Hexagonal ZrIrAs from first principles

The starting structure is a calculated one from the Alexandria database (agm002070897).

Method
r2SCAN: meta-GGA DFT (VASP), gave the structure
PBEsol: plane-wave DFT (GPAW), relaxed for itself
PET-MAD-S 1.6: machine-learned potential, relaxed for itself

Computing times, on virtual CPUs of a shared Intel Xeon server
Method | k-points | One run
r2SCAN (VASP) | 10×10×13 | not given
r2SCAN (GPAW) | 10×10×13 | 54 s on 6 CPUs
PBEsol (GPAW) | 10×10×13 | 50 s on 2 CPUs
rMS-RPBEl (VASP) | 10×10×13 | not given
PET-MAD-S 1.6 | n/a | under 1 s on 1 CPU
One run is the wall time to compute the 3-atom cell from scratch, at fixed geometry with those k-points, plus any analysis of its bands, orbitals and charges, which differs between methods.

The Fermi velocity is from interpolated bands, which at times puts it 10 to 20% too low. The density of states is a broadened average over interpolated bands, and can be 20% or more from the value at the Fermi level itself.

Structure
The crystal is hexagonal (P-6m2). Its primitive cell in POSCAR format:
ZrIrAs
1.0
4.3365 0 0
-2.1683 3.7555 0
0 0 3.0845
As Zr Ir
1 1 1
Direct
0.6667 0.3333 0.5
0 0 0
0.3333 0.6667 0.5

Properties
Property | r2SCAN | PBEsol | PET-MAD-S 1.6
Formation energy (eV/atom) | −0.929 | −0.881 | −0.866
Volume per atom (Å³) | 16.74 | 16.29 | 16.86
Bulk modulus (GPa) | n/a | 198 | 186
Density of states at E_F (states/eV per atom) | 0.18 | 0.21 | n/a
Shear modulus (GPa) | n/a | 86 | 65
Debye temperature from elasticity (K) | n/a | 350 | 306
Highest phonon at Γ (cm⁻¹) | n/a | 237 | 229
Mean Fermi velocity (10⁵ m/s) | 4.5 | 4.7 | n/a

It has no band gap in r2SCAN, and the states at the Fermi level are mainly Zr d and Ir d.

Stability
At 0 K, PBEsol finds no imaginary vibration at the zone centre, though PET-MAD-S 1.6 finds it unstable, with imaginary vibration in a supercell of 48 atoms (down to 75i cm⁻¹).